Relaxed structures: B3As2Sb

In B3As2Sb, every Sb atom was replaced by N or Bi. Each began in the structure of B3As2Sb, and the atoms and the lattice relaxed within its symmetry.

B3As2Sb (P3m1), relaxed in PBEsol (VASP):
{"group": "P3m1", "cell": {"a": 3.491, "c": 8.563}, "sites": [["As", "1b", "1/3", "2/3", 0.0053], ["As", "1c", "2/3", "1/3", 0.3251], ["B", "1a", 0, 0, 0.4024], ["B", "1b", "1/3", "2/3", 0.7661], ["B", "1c", "2/3", "1/3", 0.0831], ["Sb", "1a", 0, 0, 0.668]]}

B3As2Sb (P3m1), relaxed in LDA (GPAW):
{"group": "P3m1", "cell": {"a": 3.457, "c": 8.478}, "sites": [["As", "1b", "1/3", "2/3", 0.0051], ["As", "1c", "2/3", "1/3", 0.3254], ["B", "1a", 0, 0, 0.4032], ["B", "1b", "1/3", "2/3", 0.7651], ["B", "1c", "2/3", "1/3", 0.0831], ["Sb", "1a", 0, 0, 0.6681]]}

B3As2N (P3m1), unstable to distortion according to a learned potential, relaxed in PBEsol (VASP):
{"group": "P3m1", "cell": {"a": 3.163, "c": 7.7}, "sites": [["As", "1b", "1/3", "2/3", 0.9862], ["As", "1c", "2/3", "1/3", 0.3495], ["B", "1a", 0, 0, 0.4539], ["B", "1b", "1/3", "2/3", 0.7201], ["B", "1c", "2/3", "1/3", 0.084], ["N", "1a", 0, 0, 0.6563]]}

B3As2N (P3m1), unstable to distortion according to a learned potential, relaxed in LDA (SIESTA):
{"group": "P3m1", "cell": {"a": 3.15, "c": 7.679}, "sites": [["As", "1b", "1/3", "2/3", 0.9857], ["As", "1c", "2/3", "1/3", 0.3499], ["B", "1a", 0, 0, 0.4541], ["B", "1b", "1/3", "2/3", 0.7197], ["B", "1c", "2/3", "1/3", 0.084], ["N", "1a", 0, 0, 0.6565]]}

B3As2Bi (P3m1), relaxed in PBEsol (VASP):
{"group": "P3m1", "cell": {"a": 3.538, "c": 8.705}, "sites": [["As", "1b", "1/3", "2/3", 0.0076], ["As", "1c", "2/3", "1/3", 0.3216], ["B", "1a", 0, 0, 0.3955], ["B", "1b", "1/3", "2/3", 0.774], ["B", "1c", "2/3", "1/3", 0.0834], ["Bi", "1a", 0, 0, 0.6679]]}

B3As2Bi (P3m1), relaxed in LDA (GPAW):
{"group": "P3m1", "cell": {"a": 3.507, "c": 8.626}, "sites": [["As", "1b", "1/3", "2/3", 0.0075], ["As", "1c", "2/3", "1/3", 0.3217], ["B", "1a", 0, 0, 0.3959], ["B", "1b", "1/3", "2/3", 0.7735], ["B", "1c", "2/3", "1/3", 0.0834], ["Bi", "1a", 0, 0, 0.6679]]}

B3As2Bi (P3m1), held on the lattice of B3As2Sb, relaxed in PBEsol (VASP):
{"group": "P3m1", "cell": {"a": 3.491, "c": 8.563}, "sites": [["As", "1b", "1/3", "2/3", 0.0082], ["As", "1c", "2/3", "1/3", 0.3221], ["B", "1a", 0, 0, 0.3954], ["B", "1b", "1/3", "2/3", 0.774], ["B", "1c", "2/3", "1/3", 0.0832], ["Bi", "1a", 0, 0, 0.6672]]}

B3As2Bi (P3m1), held on the lattice of B3As2Sb, relaxed in LDA (SIESTA):
{"group": "P3m1", "cell": {"a": 3.487, "c": 8.544}, "sites": [["As", "1b", "1/3", "2/3", 0.0083], ["As", "1c", "2/3", "1/3", 0.3223], ["B", "1a", 0, 0, 0.3958], ["B", "1b", "1/3", "2/3", 0.7733], ["B", "1c", "2/3", "1/3", 0.0832], ["Bi", "1a", 0, 0, 0.6672]]}
